Crystal record: SmSc2O4Cl (P4/mmm)

This crystal was derived from SmBi2O4Cl (P4/mmm) by replacing Bi by Sc.

Method
PBEsol: plane-wave DFT (our DFT code), gave the structure
HSE06: hybrid DFT (our DFT code), relaxed for itself
PBEsol+U: plane-wave DFT (VASP; U = 6 eV on Sm f), relaxed for itself

Computing times, on virtual CPUs of a shared AMD EPYC server
Method | k-points | One run
PBEsol (our DFT code) | 9×9×4 | 1.7 min on 1 CPU
PBEsol+U (VASP) | 9×9×4 | not given
r2SCAN (our DFT code) | 9×9×4 | 98 s on 1 CPU
HSE06 (our DFT code) | 7×7×3 | 2.7 min on 6 CPUs
One run is the wall time to compute the 8-atom cell from scratch, at fixed geometry with those k-points, plus any analysis of its bands, orbitals and charges, which differs between methods.

A machine-learned potential finds that this structure, once disturbed, distorts and gains at least 110 meV per atom. PBEsol: Without U the 4f levels lie too near the Fermi level. HSE06: An open 4f shell can settle in one of several states, which need not be the lowest. PBEsol+U: An open 4f shell can settle in one of several states. HSE06 tends to make a metal's bands too wide and its moments too large, so a GGA is often nearer to measurement. The density of states is a broadened average over interpolated bands, and can be 20% or more from the value at the Fermi level itself. Bulk SmSc2O4Cl was computed with parallel spins. At its relaxed geometry under PBEsol, the lower of two antiparallel starts ends within 15 meV per magnetic atom, so the true order is left open.

Structure
{"space_group": "P4/mmm (No. 123)", "abc_angstrom": [3.735, 3.735, 8.588], "angles": [90, 90, 90], "sites": [["O", "4i", 0, 0.5, 0.1692], ["Cl", "1b", 0, 0, 0.5], ["Sm", "1a", 0, 0, 0], ["Sc", "2h", 0.5, 0.5, 0.2586]]}

Properties
Formation energy (eV/atom): PBEsol gives −3.099
Spin moment per atom (μB): PBEsol gives 0.62, HSE06 gives 0.62, PBEsol+U gives 0.62
Volume per atom (Å³): PBEsol gives 14.98, HSE06 gives 15.48, PBEsol+U gives 15.15
Density of states at E_F (states/eV per atom): PBEsol gives 0.58, HSE06 gives 0.26, PBEsol+U gives 0.45
Highest phonon at Γ (cm⁻¹): PBEsol gives 564

It has no band gap in PBEsol, and the states at the Fermi level are mainly Sm f. It has none in HSE06 either.

Stability
At 0 K, PBEsol finds it unstable against strain.